Tetragonal Sr4Ir4AlCdSi2 from first principles

Sr4Ir4AlCdSi2 was derived from Sr2Ir2InSi (P4mm) by replacing 50% of the In by Cd in an ordered pattern, then replacing In by Al.

Structure relaxed by r2SCAN in a DFT program. Relaxed separately: the hybrid HSE06, PBEsol and the machine-learned potential PET-OMat-S.

Computing times, on virtual CPUs of a shared Intel Xeon server
Method | k-points | One run
r2SCAN | 6×6×6 | 3.2 min on 2 CPUs
PBEsol | 6×6×6 | 1.9 min on 1 CPU
HSE06 | 6×6×6 | 2.8 min on 12 CPUs
PET-OMat-S | n/a | under 1 s on 1 CPU
One run is the wall time to compute the 12-atom cell from scratch, at fixed geometry with those k-points, plus any analysis of its bands, orbitals and charges, which differs between methods.

HSE06 tends to make a metal's bands too wide and its moments too large, so a GGA is often nearer to measurement. The density of states is a broadened average over interpolated bands, and can be 20% or more from the value at the Fermi level itself.

data_Sr4Ir4AlCdSi2
_symmetry_space_group_name_H-M 'I4mm'
_symmetry_Int_Tables_number 107
_cell_length_a 6.099
_cell_length_b 6.099
_cell_length_c 15.573
_cell_angle_alpha 90
_cell_angle_beta 90
_cell_angle_gamma 90
loop_
_atom_site_label
_atom_site_fract_x
_atom_site_fract_y
_atom_site_fract_z
Si1 0 0.5 0.4138
Sr1 0 0 0.997
Sr2 0 0 0.4974
Sr3 0 0.5 0.1874
Cd1 0 0 0.2353
Al1 0 0 0.7697
Ir1 0.2494 0.2494 0.3479

Formation energy (eV/atom): r2SCAN gives −0.624, HSE06 gives −0.631, PBEsol gives −0.541, PET-OMat-S gives −0.557
Volume per atom (Å³): r2SCAN gives 24.14, HSE06 gives 24.22, PBEsol gives 23.34, PET-OMat-S gives 24.19
Bulk modulus (GPa): PBEsol gives 49, PET-OMat-S gives 42
Density of states within 0.4 eV of E_F (states/eV per atom): r2SCAN gives 0.39, HSE06 gives 0.34, PBEsol gives 0.42
Shear modulus (GPa): PBEsol gives 36, PET-OMat-S gives 32
Debye temperature from elasticity (K): PBEsol gives 247, PET-OMat-S gives 235

It has no band gap in r2SCAN. It has none in HSE06 either.

At 0 K, r2SCAN finds no imaginary vibration at the zone centre.